Relaxed structures: Hf3Ta4NbC8

One point defect at a time was put into Hf3Ta4NbC8: C vacancy (next to 3 Hf and 3 Ta); Ta vacancy (site 1 of 3). The perfect cell has 32 atoms. Its lattice was held, and the atoms relaxed.

A neutral C vacancy (next to 3 Hf and 3 Ta) in Hf3Ta4NbC8 (P2/m), 32-atom cell, relaxed in r2SCAN:
31
Lattice="0 -6.389 0 6.4063 0 -0.0052 -0.0074 3.1945 9.0566" pbc="T T T"
Ta 0.054 -4.861 0.008
Hf 3.161 -4.836 0.003
C 1.549 -3.194 0.03
Hf 3.161 -1.553 0.003
Ta 0.054 -1.528 0.008
C 1.568 0 0.017
C 0.028 -4.785 2.262
C 3.165 -4.781 2.279
Ta 1.601 -3.194 2.255
C 0.028 -1.604 2.262
C 3.165 -1.608 2.279
Ta 1.592 0 2.309
Hf 4.799 0 2.272
Hf 4.8 -3.194 2.356
Ta 0.03 -4.791 4.524
C 1.575 -3.194 4.494
C 4.823 -3.194 4.543
Ta 0.03 -1.598 4.524
Nb 3.165 -1.597 4.523
C 1.575 0 4.508
Nb 3.165 1.597 4.523
C 4.823 0 4.566
Hf 1.596 -3.194 6.747
Ta 4.793 0 6.661
Ta 4.801 -3.194 6.78
C 3.251 -1.588 6.774
C 6.356 -1.591 6.791
Hf 1.592 0 6.802
C 3.251 1.588 6.774
C 6.356 1.591 6.791
C 4.838 -3.194 9.026

A neutral C vacancy (next to 3 Hf and 3 Ta) in Hf3Ta4NbC8 (P2/m), 32-atom cell, relaxed in PBEsol:
31
Lattice="0 -6.3534 0 6.3655 0 -0.006 -0.0085 3.1767 9.0035" pbc="T T T"
Ta 0.052 -4.829 0.005
Hf 3.142 -4.807 0.001
C 1.54 -3.177 0.028
Ta 0.052 -1.524 0.005
Hf 3.142 -1.547 0.001
C 1.56 0 0.017
C 0.026 -4.758 2.248
Ta 1.588 -3.177 2.239
C 0.026 -1.596 2.248
C 3.145 -4.755 2.267
Hf 4.768 -3.177 2.336
C 3.145 -1.598 2.267
Ta 1.583 0 2.29
Hf 4.77 0 2.253
Ta 0.021 -4.764 4.5
C 1.57 -3.177 4.469
C 4.786 -3.177 4.514
Ta 0.021 -1.589 4.5
Nb 3.153 -1.589 4.498
C 1.569 0 4.48
C 4.787 0 4.536
Nb 3.153 1.589 4.498
Ta 4.763 0 6.63
Hf 1.584 -3.177 6.711
Ta 4.769 -3.177 6.747
C 3.227 -1.579 6.732
C 3.227 1.579 6.732
C 6.316 -1.582 6.751
Hf 1.582 0 6.762
C 6.316 1.582 6.751
C 4.805 -3.177 8.974

A neutral Ta vacancy (site 1 of 3) in Hf3Ta4NbC8 (P2/m), 32-atom cell, relaxed in r2SCAN:
31
Lattice="0 -6.389 0 6.4063 0 -0.0052 -0.0074 3.1945 9.0566" pbc="T T T"
C 1.562 -3.194 0.023
C 1.559 0 0.034
C 4.877 -3.194 0.058
Hf 4.813 0 2.212
C 0.048 -4.793 2.277
C 3.149 -4.795 2.275
Ta 1.594 -3.194 2.297
Hf 4.808 -3.194 2.318
C 0.048 -1.596 2.277
C 3.149 -1.594 2.275
Ta 1.601 0 2.257
C 1.573 -3.194 4.496
C 1.582 0 4.509
C 4.821 0 4.496
C 4.82 -3.194 4.569
Nb 3.237 -1.56 4.617
Ta 6.362 -1.561 4.612
Nb 3.237 1.56 4.617
Ta 6.362 1.561 4.612
C 3.193 -1.651 6.733
C 3.193 1.651 6.733
Hf 1.601 -3.194 6.781
Ta 4.798 -3.194 6.766
C 6.394 -1.641 6.78
Hf 1.589 0 6.773
C 6.394 1.641 6.78
C 4.839 -3.194 9.014
Hf 3.224 -1.571 8.995
Ta 6.37 -1.562 8.959
Hf 3.224 1.571 8.995
Ta 6.37 1.562 8.959

A neutral Ta vacancy (site 1 of 3) in Hf3Ta4NbC8 (P2/m), 32-atom cell, relaxed in PBEsol:
31
Lattice="0 -6.3534 0 6.3655 0 -0.006 -0.0085 3.1767 9.0035" pbc="T T T"
C 1.555 -3.177 0.026
C 4.844 -3.177 0.047
C 1.552 0 0.032
Ta 1.589 0 2.245
Hf 4.779 0 2.204
C 0.044 -4.766 2.261
C 3.132 -4.768 2.265
Ta 1.585 -3.177 2.281
Hf 4.777 -3.177 2.302
C 0.044 -1.588 2.261
C 3.132 -1.585 2.265
C 1.567 -3.177 4.474
C 4.784 -3.177 4.536
C 1.574 0 4.481
C 4.783 0 4.481
Nb 3.208 -1.555 4.572
Ta 6.328 -1.556 4.569
Nb 3.208 1.555 4.572
Ta 6.328 1.556 4.569
Hf 1.588 -3.177 6.742
Ta 4.766 -3.177 6.728
C 3.18 -1.636 6.695
C 6.346 -1.626 6.739
Hf 1.578 0 6.735
C 3.18 1.636 6.695
C 6.346 1.626 6.739
Hf 3.2 -1.565 8.949
Ta 6.334 -1.557 8.922
Hf 3.2 1.565 8.949
Ta 6.334 1.557 8.922
C 4.807 -3.177 8.963
